Trigonal Cr3ReSi4 from first principles

Cr3ReSi4 was built from Cr3MnSi4 (R3; itself made from CrSi by substitution) by replacing Mn by Re.

The geometry is from PBEsol (GPAW, 550 eV cutoff) under symmetry constraints. Single-point runs followed with LAK (VASP). Values from the machine-learned potential MACE-MPA-0 and PBE (VASP) follow a separate relaxation.

Computing times, on virtual CPUs of a shared server
Method | k-points | One run
PBEsol (GPAW) | 8×8×8 | 1.7 min on 8 CPUs
PBE (VASP) | 8×8×8 | not given
LAK (VASP) | 8×8×8 | not given
MACE-MPA-0 | n/a | under 1 s on 1 CPU
One run is the wall time to compute the 8-atom cell from scratch, at fixed geometry with those k-points, plus any analysis of its bands, orbitals and charges, which differs between methods.

The density of states is a broadened average over interpolated bands, and can be 20% or more from the value at the Fermi level itself. The spins were started parallel, and another order may lie lower.

The crystal is trigonal (R3). Its primitive cell in fractional coordinates:
a, b, c = 4.615, 4.615, 4.615 Å; α, β, γ = 89.88°, 89.88°, 89.88°
Si 0.1619 0.1619 0.1619
Si 0.3501 0.6413 0.8428
Si 0.6413 0.8428 0.3501
Si 0.8428 0.3501 0.6413
Cr 0.6397 0.361 0.1376
Cr 0.361 0.1376 0.6397
Cr 0.1376 0.6397 0.361
Re 0.8657 0.8657 0.8657

Formation energy (eV/atom): MACE-MPA-0 gives −0.337
Spin moment per atom (μB): PBEsol gives 0.11, LAK gives 0.67, PBE gives 0.33
Volume per atom (Å³): PBEsol gives 12.29, MACE-MPA-0 gives 12.96
Bulk modulus (GPa): MACE-MPA-0 gives 214
Density of states at E_F (states/eV per atom): PBEsol gives 0.97, LAK gives 0.48, PBE gives 0.89

It has no band gap in PBEsol, and the states at the Fermi level are mainly Cr d. With 10×10×10 k-points in place of 8×8×8, PBEsol converged to another spin state.

At 0 K, MACE-MPA-0 finds no imaginary vibration in a supercell of 64 atoms.